Relaxed structures: Pd3NiGe2Si2

In Pd3NiGe2Si2, a fraction x of the Ni atoms was replaced by Pt. Every composition used one cell of 16 atoms with 2 of these sites, and the atoms and the lattice relaxed.

Pd3NiGe2Si2 (Pm), relaxed in PBEsol (VASP):
{"group": "Pm", "cell": {"a": 5.536, "b": 3.477, "c": 6.048, "beta": 90.02}, "sites": [["Ge", "1a", 0.1849, 0, 0.5717], ["Ge", "1a", 0.6712, 0, 0.932], ["Ni", "1a", 0.5069, 0, 0.3055], ["Pd", "1a", 0.0089, 0, 0.1938], ["Pd", "1b", 0.0013, 0.5, 0.8153], ["Pd", "1b", 0.4983, 0.5, 0.6803], ["Si", "1b", 0.3277, 0.5, 0.0934], ["Si", "1b", 0.8009, 0.5, 0.4081]]}

Pd3PtGe2Si2 (Pm), relaxed in PBEsol (VASP):
{"group": "Pm", "cell": {"a": 5.631, "b": 3.555, "c": 6.107, "beta": 90.25}, "sites": [["Ge", "1a", 0.1775, 0, 0.5803], ["Ge", "1a", 0.6818, 0, 0.918], ["Pd", "1a", 0.0068, 0, 0.1915], ["Pd", "1b", 0.4975, 0.5, 0.688], ["Pd", "1b", 0.9993, 0.5, 0.8151], ["Pt", "1a", 0.5052, 0, 0.3068], ["Si", "1b", 0.3195, 0.5, 0.0823], ["Si", "1b", 0.8123, 0.5, 0.418]]}
